Crystal record: Ti2SiGe (Immm)

This crystal was modelled from TiSi (Pmm2) by replacing 50% of the Si by Ge in an ordered pattern.

The geometry is from r2SCAN (VASP, 500 eV cutoff) under symmetry constraints. Values from PBE (Quantum ESPRESSO), the machine-learned potential PET-OMAD-S and AM05 (VASP) follow a separate relaxation.

Computing times, on virtual CPUs of a shared server
Method | k-points | One run
r2SCAN (VASP) | 11×11×11 | not given
r2SCAN (GPAW) | 11×11×11 | 9.6 min on 8 CPUs
PBE (Quantum ESPRESSO) | 11×11×11 | not given
AM05 (VASP) | 11×11×11 | not given
r2SCAN+rVV10 (VASP) | 11×11×11 | not given
PET-OMAD-S | n/a | under 1 s on 1 CPU
One run is the wall time to compute the 4-atom cell from scratch, at fixed geometry with those k-points, plus any analysis of its bands, orbitals and charges, which differs between methods.

The density of states is a broadened average over interpolated bands, and can be 20% or more from the value at the Fermi level itself. The Fermi velocity is from interpolated bands, which at times puts it 10 to 20% too low.

The crystal is orthorhombic, Immm (No. 71), with a = 3.650 Å, b = 4.424 Å, c = 7.551 Å. Its sites are Ge 2b (1/2, 0, 0); Si 2d (0, 1/2, 0); Ti 4i (0, 0, 0.254).

Property | Method and value
Formation energy (eV/atom) | r2SCAN gives −0.492, PBE gives −0.483, PET-OMAD-S gives −0.575, AM05 gives −0.587
Volume per atom (Å³) | r2SCAN gives 15.24, PBE gives 15.45, PET-OMAD-S gives 14.81, AM05 gives 14.80
Bulk modulus (GPa) | PET-OMAD-S gives 127
Density of states at E_F (states/eV per atom) | r2SCAN gives 0.56, PBE gives 0.65, AM05 gives 0.61
Mean Fermi velocity (10⁵ m/s) | r2SCAN gives 3.7, PBE gives 3.3, AM05 gives 3.7

It has no band gap in r2SCAN, and the states at the Fermi level are mainly Ti d.

At 0 K, PET-OMAD-S finds it unstable, with imaginary vibration in a supercell of 32 atoms (down to 37i cm⁻¹).